Crystal record: LuSc6AlN8 (Pmm2)

LuSc6AlN8 was modelled from YSc6InN8 (Pmm2; itself made from ScN by substitution) by replacing In by Al, then replacing Y by Lu.

Method
We optimised the atoms and lattice with plane-wave PBE in VASP, keeping the symmetry. For comparison we relaxed it with the machine-learned potential MACE-MPA-0.

Computing times, on virtual CPUs of a shared server
Method | k-points | One run
PBE (VASP) | 10×7×3 | 3.4 min on 8 CPUs
MACE-MPA-0 | n/a | under 1 s on 1 CPU
One run is the wall time to compute the 16-atom cell from scratch, at fixed geometry with those k-points, plus any analysis of its bands, orbitals and charges, which differs between methods.

Structure
The crystal is orthorhombic (Pmm2). Its primitive cell in fractional coordinates:
a, b, c = 3.176, 4.535, 12.711 Å; α, β, γ = 90°, 90°, 90°
N 0 0.5 0.9899
N 0.5 0 0.8766
N 0 0.5 0.762
N 0.5 0 0.633
N 0 0.5 0.5028
N 0.5 0 0.3696
N 0 0.5 0.2456
N 0.5 0 0.1208
Sc 0 0 0.9957
Sc 0 0 0.7572
Sc 0.5 0.5 0.6333
Sc 0.5 0.5 0.3715
Sc 0 0 0.2453
Sc 0.5 0.5 0.1187
Lu 0 0 0.5018
Al 0.5 0.5 0.8762

Lu has 6 N at 2.27 to 2.31 Å; Sc has 6 N at 2.19 to 2.30 Å; Al has 6 N at 2.15 to 2.27 Å.

Properties
Method | Band gap (eV) | Formation energy (eV/atom) | Volume per atom (Å³)
PBE | 0.15 | −1.765 | 11.44
MACE-MPA-0 | n/a | −1.811 | 11.41

The PBE gap is so narrow that the bands may be crossed or inverted.

Stability
At 0 K, MACE-MPA-0 finds it unstable, with imaginary vibration at the zone centre (down to 167i cm⁻¹).